Crystal record: PdNi3 (R-3m)

The starting structure is that of Ni (Fm-3m), with 1/4 of the Ni replaced by Pd in one ordered arrangement.

We optimised the atoms and lattice with plane-wave PBEsol in VASP, keeping the symmetry. We then ran SCAN (VASP) on the result. For comparison we relaxed it with the machine-learned potential MACE-MPA-0.

Computing times, on virtual CPUs of a shared server
Method | k-points | One run
PBEsol (VASP) | 16×16×16 | 2.6 min on 8 CPUs
SCAN (VASP) | 16×16×16 | 15 min on 16 CPUs
MACE-MPA-0 | n/a | under 1 s on 1 CPU
One run is the wall time to compute the 4-atom cell from scratch, at fixed geometry with those k-points, plus any analysis of its bands, orbitals and charges, which differs between methods.

The density of states is a broadened average over interpolated bands, and can be 20% or more from the value at the Fermi level itself. The Fermi velocity is from interpolated bands, which at times puts it 10 to 20% too low. Bulk PdNi3 was computed with parallel spins. At its relaxed geometry under PBEsol, one antiparallel start ends about 60 meV per magnetic atom higher, and no other order was tried.

data_PdNi3
_symmetry_space_group_name_H-M 'R-3m'
_symmetry_Int_Tables_number 166
_cell_length_a 2.566
_cell_length_b 2.566
_cell_length_c 24.452
_cell_angle_alpha 90
_cell_angle_beta 90
_cell_angle_gamma 120
loop_
_atom_site_label
_atom_site_fract_x
_atom_site_fract_y
_atom_site_fract_z
Ni1 0 0 0.2453
Ni2 0 0 0.5
Pd1 0 0 0

Formation energy (eV/atom): PBEsol gives 0.076, MACE-MPA-0 gives 0.074
Spin moment per atom (μB): PBEsol gives 0.57, SCAN gives 0.67
Volume per atom (Å³): PBEsol gives 11.62, MACE-MPA-0 gives 12.22
Bulk modulus (GPa): MACE-MPA-0 gives 201
Density of states at E_F (states/eV per atom): PBEsol gives 1.63, SCAN gives 1.14
Mean Fermi velocity (10⁵ m/s): PBEsol gives 2.6, SCAN gives 3.3

It has no band gap in PBEsol, and the states at the Fermi level are mainly Ni d.

The measured saturation moment per atom is 0.59 μB (quoted by Singh, 2002; on samples of about this composition whose sites are disordered; it includes the orbital moment), while PBEsol gives 0.57 μB.

At 0 K, MACE-MPA-0 finds no imaginary vibration in a supercell of 64 atoms. In PBEsol it is unstable against its elements.